Relaxed structures: TiVRhGa

In TiVRhGa, one Rh atom in 8 was replaced by Cu, Ru or Ag. All runs used one cell of 32 atoms, in which the atoms and the lattice relaxed.

TiVRhGa (F-43m), spin-polarized, relaxed in PBEsol:
{"group": "F-43m", "cell": {"a": 6.087}, "sites": [["Ga", "4b", 0, 0, 0.5], ["Rh", "4c", 0.25, 0.25, 0.25], ["Ti", "4a", 0, 0, 0], ["V", "4d", 0.25, 0.25, 0.75]]}

TiVRhGa (F-43m), spin-polarized, relaxed in r2SCAN+rVV10:
{"group": "F-43m", "cell": {"a": 6.114}, "sites": [["Ga", "4b", 0, 0, 0.5], ["Rh", "4c", 0.25, 0.25, 0.25], ["Ti", "4a", 0, 0, 0], ["V", "4d", 0.25, 0.25, 0.75]]}

TiVRhGa (F-43m), spin-polarized, relaxed in HISS:
{"group": "F-43m", "cell": {"a": 6.105}, "sites": [["Ga", "4b", 0, 0, 0.5], ["Rh", "4c", 0.25, 0.25, 0.25], ["Ti", "4a", 0, 0, 0], ["V", "4d", 0.25, 0.25, 0.75]]}

Cu substituting for Rh in TiVRhGa (F-43m), 1 in 8, spin-polarized, relaxed in r2SCAN:
{"group": "F-43m", "cell": {"a": 12.27}, "sites": [["Cu", "4a", 0, 0, 0], ["Ga", "16e", 0.1235, 0.1235, 0.8765], ["Ga", "16e", 0.1253, 0.1253, 0.3747], ["Rh", "4b", 0, 0, 0.5], ["Rh", "24g", 0.0005, 0.25, 0.75], ["Ti", "16e", 0.1242, 0.1242, 0.1242], ["Ti", "16e", 0.125, 0.125, 0.625], ["V", "4c", 0.25, 0.25, 0.25], ["V", "4d", 0.25, 0.25, 0.75], ["V", "24f", 0, 0, 0.2514]]}

Cu substituting for Rh in TiVRhGa (F-43m), 1 in 8, spin-polarized, relaxed in PBEsol:
{"group": "F-43m", "cell": {"a": 12.167}, "sites": [["Cu", "4a", 0, 0, 0], ["Ga", "16e", 0.1242, 0.1242, 0.8758], ["Ga", "16e", 0.1252, 0.1252, 0.3748], ["Rh", "4b", 0, 0, 0.5], ["Rh", "24g", 0.0006, 0.25, 0.75], ["Ti", "16e", 0.1251, 0.1251, 0.6251], ["Ti", "16e", 0.128, 0.128, 0.128], ["V", "4c", 0.25, 0.25, 0.25], ["V", "4d", 0.25, 0.25, 0.75], ["V", "24f", 0, 0, 0.2489]]}

Cu substituting for Rh in TiVRhGa (F-43m), 1 in 8, spin-polarized, relaxed in r2SCAN+rVV10:
{"group": "F-43m", "cell": {"a": 12.235}, "sites": [["Cu", "4a", 0, 0, 0], ["Ga", "16e", 0.1235, 0.1235, 0.8765], ["Ga", "16e", 0.1253, 0.1253, 0.3747], ["Rh", "4b", 0, 0, 0.5], ["Rh", "24g", 0.0005, 0.25, 0.75], ["Ti", "16e", 0.1242, 0.1242, 0.1242], ["Ti", "16e", 0.125, 0.125, 0.625], ["V", "4c", 0.25, 0.25, 0.25], ["V", "4d", 0.25, 0.25, 0.75], ["V", "24f", 0, 0, 0.2514]]}

Cu substituting for Rh in TiVRhGa (F-43m), 1 in 8, spin-polarized, relaxed in HISS:
{"group": "F-43m", "cell": {"a": 12.221}, "sites": [["Cu", "4a", 0, 0, 0], ["Ga", "16e", 0.1242, 0.1242, 0.8758], ["Ga", "16e", 0.1253, 0.1253, 0.3747], ["Rh", "4b", 0, 0, 0.5], ["Rh", "24g", 0.0008, 0.25, 0.75], ["Ti", "16e", 0.1243, 0.1243, 0.1243], ["Ti", "16e", 0.125, 0.125, 0.625], ["V", "4c", 0.25, 0.25, 0.25], ["V", "4d", 0.25, 0.25, 0.75], ["V", "24f", 0, 0, 0.2513]]}

Ru substituting for Rh in TiVRhGa (F-43m), 1 in 8, spin-polarized, relaxed in r2SCAN:
{"group": "F-43m", "cell": {"a": 12.26}, "sites": [["Ga", "16e", 0.1244, 0.1244, 0.8756], ["Ga", "16e", 0.1253, 0.1253, 0.3747], ["Rh", "4b", 0, 0, 0.5], ["Rh", "24g", 0.0003, 0.25, 0.75], ["Ru", "4a", 0, 0, 0], ["Ti", "16e", 0.124, 0.124, 0.124], ["Ti", "16e", 0.1251, 0.1251, 0.6251], ["V", "4c", 0.25, 0.25, 0.25], ["V", "4d", 0.25, 0.25, 0.75], ["V", "24f", 0, 0, 0.2505]]}

Ru substituting for Rh in TiVRhGa (F-43m), 1 in 8, spin-polarized, relaxed in PBEsol:
{"group": "F-43m", "cell": {"a": 12.173}, "sites": [["Ga", "16e", 0.1245, 0.1245, 0.8755], ["Ga", "16e", 0.1252, 0.1252, 0.3748], ["Rh", "4b", 0, 0, 0.5], ["Rh", "24g", 0.0003, 0.25, 0.75], ["Ru", "4a", 0, 0, 0], ["Ti", "16e", 0.1241, 0.1241, 0.1241], ["Ti", "16e", 0.1251, 0.1251, 0.6251], ["V", "4c", 0.25, 0.25, 0.25], ["V", "4d", 0.25, 0.25, 0.75], ["V", "24f", 0, 0, 0.2503]]}

Ru substituting for Rh in TiVRhGa (F-43m), 1 in 8, spin-polarized, relaxed in r2SCAN+rVV10:
{"group": "F-43m", "cell": {"a": 12.224}, "sites": [["Ga", "16e", 0.1245, 0.1245, 0.8755], ["Ga", "16e", 0.1253, 0.1253, 0.3747], ["Rh", "4b", 0, 0, 0.5], ["Rh", "24g", 0.0003, 0.25, 0.75], ["Ru", "4a", 0, 0, 0], ["Ti", "16e", 0.124, 0.124, 0.124], ["Ti", "16e", 0.1251, 0.1251, 0.6251], ["V", "4c", 0.25, 0.25, 0.25], ["V", "4d", 0.25, 0.25, 0.75], ["V", "24f", 0, 0, 0.2505]]}

Ag substituting for Rh in TiVRhGa (F-43m), 1 in 8, spin-polarized, relaxed in r2SCAN:
{"group": "F-43m", "cell": {"a": 12.323}, "sites": [["Ag", "4a", 0, 0, 0], ["Ga", "16e", 0.125, 0.125, 0.375], ["Ga", "16e", 0.1261, 0.1261, 0.8739], ["Rh", "4b", 0, 0, 0.5], ["Rh", "24g", 0, 0.25, 0.25], ["Ti", "16e", 0.1249, 0.1249, 0.6249], ["Ti", "16e", 0.1266, 0.1266, 0.1266], ["V", "4c", 0.25, 0.25, 0.25], ["V", "4d", 0.25, 0.25, 0.75], ["V", "24f", 0, 0, 0.2518]]}

Ag substituting for Rh in TiVRhGa (F-43m), 1 in 8, spin-polarized, relaxed in PBEsol:
{"group": "F-43m", "cell": {"a": 12.211}, "sites": [["Ag", "4a", 0, 0, 0], ["Ga", "16e", 0.1251, 0.1251, 0.3749], ["Ga", "16e", 0.1271, 0.1271, 0.8729], ["Rh", "4b", 0, 0, 0.5], ["Rh", "24g", 0.0001, 0.25, 0.75], ["Ti", "16e", 0.125, 0.125, 0.625], ["Ti", "16e", 0.1304, 0.1304, 0.1304], ["V", "4c", 0.25, 0.25, 0.25], ["V", "4d", 0.25, 0.25, 0.75], ["V", "24f", 0, 0, 0.2491]]}

Ag substituting for Rh in TiVRhGa (F-43m), 1 in 8, spin-polarized, relaxed in r2SCAN+rVV10:
{"group": "F-43m", "cell": {"a": 12.285}, "sites": [["Ag", "4a", 0, 0, 0], ["Ga", "16e", 0.125, 0.125, 0.375], ["Ga", "16e", 0.126, 0.126, 0.874], ["Rh", "4b", 0, 0, 0.5], ["Rh", "24g", 0, 0.25, 0.75], ["Ti", "16e", 0.1249, 0.1249, 0.6249], ["Ti", "16e", 0.1265, 0.1265, 0.1265], ["V", "4c", 0.25, 0.25, 0.25], ["V", "4d", 0.25, 0.25, 0.75], ["V", "24f", 0, 0, 0.2518]]}

Ag substituting for Rh in TiVRhGa (F-43m), 1 in 8, spin-polarized, relaxed in HISS:
{"group": "F-43m", "cell": {"a": 12.273}, "sites": [["Ag", "4a", 0, 0, 0], ["Ga", "16e", 0.125, 0.125, 0.375], ["Ga", "16e", 0.1264, 0.1264, 0.8736], ["Rh", "4b", 0, 0, 0.5], ["Rh", "24g", 0.0005, 0.25, 0.75], ["Ti", "16e", 0.1249, 0.1249, 0.6249], ["Ti", "16e", 0.1263, 0.1263, 0.1263], ["V", "4c", 0.25, 0.25, 0.25], ["V", "4d", 0.25, 0.25, 0.75], ["V", "24f", 0, 0, 0.2516]]}
